Trigonal Hf2TiNb3N6 from first principles

The starting structure is that of NbN (Fm-3m), with 1/3 of the Nb replaced by Hf and 1/6 of the Nb replaced by Ti in one ordered arrangement.

We optimised the atoms and lattice with plane-wave LDA in VASP, keeping the symmetry. For comparison we relaxed it with the machine-learned potential PET-OMAD-S.

Computing times, on virtual CPUs of a shared server
Method | k-points | One run
LDA (VASP) | 12×12×2 | 3.3 min on 2 CPUs
PET-OMAD-S | n/a | under 1 s on 1 CPU
One run is the wall time to compute the 12-atom cell from scratch, at fixed geometry with those k-points, plus any analysis of its bands, orbitals and charges, which differs between methods.

A machine-learned potential finds that this structure, once disturbed, distorts and gains at least 18 meV per atom. The density of states is a broadened average over interpolated bands, and can be 20% or more from the value at the Fermi level itself. The k-mesh alone can make changes of about 3% in the density of states, so its trend here is hardly resolved.

Method | Formation energy (eV/atom) | Volume per atom (Å³) | Bulk modulus (GPa) | Density of states within 0.4 eV of E_F (states/eV per atom)
LDA | −1.816 | 10.41 | n/a | 0.40
PET-OMAD-S | −1.559 | 10.60 | 278 | n/a

It has no band gap in LDA.

At 0 K, PET-OMAD-S finds it unstable, with imaginary vibration in a supercell of 48 atoms (down to 250i cm⁻¹).

data_Hf2TiNb3N6
_symmetry_space_group_name_H-M 'P3m1'
_symmetry_Int_Tables_number 156
_cell_length_a 3.09
_cell_length_b 3.09
_cell_length_c 15.11
_cell_angle_alpha 90
_cell_angle_beta 90
_cell_angle_gamma 120
loop_
_atom_site_label
_atom_site_fract_x
_atom_site_fract_y
_atom_site_fract_z
N1 0 0 0.9944
N2 0.3333 0.6667 0.1639
N3 0.6667 0.3333 0.3323
N4 0 0 0.5009
N5 0.3333 0.6667 0.6699
N6 0.6667 0.3333 0.8402
Ti1 0.3333 0.6667 0.9125
Nb1 0 0 0.2482
Nb2 0.3333 0.6667 0.4162
Nb3 0 0 0.7568
Hf1 0.6667 0.3333 0.0801
Hf2 0.6667 0.3333 0.5846